VZrCN (P3m1)

This crystal was derived from VNbCN (P3m1; itself made from NbN by substitution) by replacing Nb by Zr.

The geometry is from PBE (VASP, 520 eV cutoff) under symmetry constraints. Values from the machine-learned potential PET-OMat-S follow a separate relaxation.

Computing times, on virtual CPUs of a shared server
Method | k-points | One run
PBE (VASP) | 15×15×7 | 4.3 min on 1 CPU
PET-OMat-S | n/a | under 1 s on 1 CPU
One run is the wall time to compute the 4-atom cell from scratch, at fixed geometry with those k-points, plus any analysis of its bands, orbitals and charges, which differs between methods.

The density of states is a broadened average over interpolated bands, and can be 20% or more from the value at the Fermi level itself. The formation energy's elemental references include diamond-cubic C. The Fermi velocity is from interpolated bands, which at times puts it 10 to 20% too low. Bulk VZrCN was computed with parallel spins. At its relaxed geometry under PBE, the lower of two antiparallel starts ends within 15 meV per magnetic atom, so the true order is left open.

The crystal is trigonal (P3m1). Its primitive cell in JSON:
{"lattice_angstrom": [[3.0044, 0.0, 0.0], [-1.5022, 2.6019, 0.0], [0.0, 0.0, 5.5998]], "species": ["C", "N", "V", "Zr"], "fractional": [[0.3333, 0.6667, 0.0279], [0.3333, 0.6667, 0.4774], [0.6667, 0.3333, 0.2467], [0.6667, 0.3333, 0.748]]}

Formation energy (eV/atom): PBE gives −0.588, PET-OMat-S gives −0.655
Spin moment per atom (μB): PBE gives 0.16
Volume per atom (Å³): PBE gives 10.94, PET-OMat-S gives 10.84
Bulk modulus (GPa): PET-OMat-S gives 247
Density of states at E_F (states/eV per atom): PBE gives 0.68
Mean Fermi velocity (10⁵ m/s): PBE gives 2.5

It has no band gap in PBE, and the states at the Fermi level are mainly V d and Zr d. Local-orbital optB88-vdW in the program SIESTA disagrees on the spin moment per atom, giving 0.00 μB.

At 0 K, PET-OMat-S finds no imaginary vibration in a supercell of 16 atoms.